Mg2GePbP4 (I-4)

This crystal was built from Zn2GeSiP4 (I-4) by replacing Si by Pb, then replacing Zn by Mg.

r2SCAN: meta-GGA DFT (VASP), gave the structure
HSE06: hybrid DFT (VASP), at the r2SCAN geometry
PBEsol: plane-wave DFT (GPAW), relaxed for itself
SevenNet-0: machine-learned potential, relaxed for itself

Computing times, on virtual CPUs of a shared AMD EPYC server
Method | k-points | One run
r2SCAN (VASP) | 10×10×10 | not given
r2SCAN (GPAW) | 10×10×10 | 15 min on 8 CPUs
PBEsol (GPAW) | 10×10×10 | 4.5 min on 8 CPUs
HSE06 (VASP) | 5×5×5 | not given
SevenNet-0 | n/a | under 1 s on 1 CPU
One run is the wall time to compute the 8-atom cell from scratch, at fixed geometry with those k-points, plus any analysis of its bands, orbitals and charges, which differs between methods.

Spin-orbit coupling is left out of the properties listed below, though the crystal holds Pb. The formation energy's elemental references include orthorhombic P.

The crystal is tetragonal (I-4). Its primitive cell in fractional coordinates:
a, b, c = 7, 7, 7 Å; α, β, γ = 130.64°, 130.64°, 72.39°
Pb 0.75 0.25 0.5
P 0.3756 0.8431 0.9872
P 0.1569 0.1441 0.5326
P 0.8559 0.3884 0.0128
P 0.6116 0.6244 0.4674
Mg 0 0 0
Mg 0.25 0.75 0.5
Ge 0.5 0.5 0

Mg has 4 P at 2.52 to 2.56 Å; Ge has 4 P at 2.33 Å.

Band gap (eV): r2SCAN gives 1.16, HSE06 gives 1.61, PBEsol gives 0.93
Formation energy (eV/atom): r2SCAN gives −0.303, PBEsol gives −0.193, SevenNet-0 gives −0.168
Volume per atom (Å³): r2SCAN gives 24.13, PBEsol gives 24.04, SevenNet-0 gives 25.17
Bulk modulus (GPa): SevenNet-0 gives 50

In r2SCAN the gap is indirect; the valence edge is mainly P p; the conduction edge is mainly P p and Pb s.

At 0 K, SevenNet-0 finds no imaginary vibration in a supercell of 64 atoms.